Relaxed structures: SnGeSeTe

In a sheet of SnGeSeTe, every Ge atom was replaced by Cd, Hg or Pb. Each began in the structure of SnGeSeTe, and the atoms and the in-plane lattice relaxed within its symmetry.

A sheet of SnGeSeTe, relaxed in PBE (VASP):
4
Lattice="4.2216 0 0 0 4.7132 0 0 0 16.1328" pbc="T T F"
Se 3.166 2.419 6.676
Ge 1.055 4.095 6.752
Sn 3.166 2.054 9.362
Te 1.055 4.609 9.476

A sheet of SnCdSeTe, relaxed in PBE (VASP):
4
Lattice="4.4423 0 0 0 4.8684 0 0 0 15.8558" pbc="T T F"
Se 3.332 2.453 6.347
Cd 1.111 3.796 6.855
Sn 3.332 2.252 9.136
Te 1.111 0.241 9.339

A sheet of SnHgSeTe, relaxed in PBE (VASP):
4
Lattice="4.4343 0 0 0 5.1629 0 0 0 15.8806" pbc="T T F"
Se 3.326 2.625 6.358
Hg 1.109 3.974 6.951
Sn 3.326 2.332 9.117
Te 1.109 0.339 9.3

A sheet of SnPbSeTe, relaxed in PBE (VASP):
4
Lattice="4.4848 0 0 0 4.4908 0 0 0 15.9411" pbc="T T F"
Se 3.364 2.038 6.506
Pb 1.121 4.221 6.551
Sn 3.364 2.012 9.24
Te 1.121 4.284 9.549

A sheet of SnCdSeTe, held on the lattice of SnGeSeTe, relaxed in PBE (VASP):
4
Lattice="4.2237 0 0 0 4.7115 0 0 0 16.1328" pbc="T T F"
Se 3.168 2.311 6.455
Cd 1.056 3.836 6.946
Sn 3.168 2.199 9.26
Te 1.056 0.115 9.605
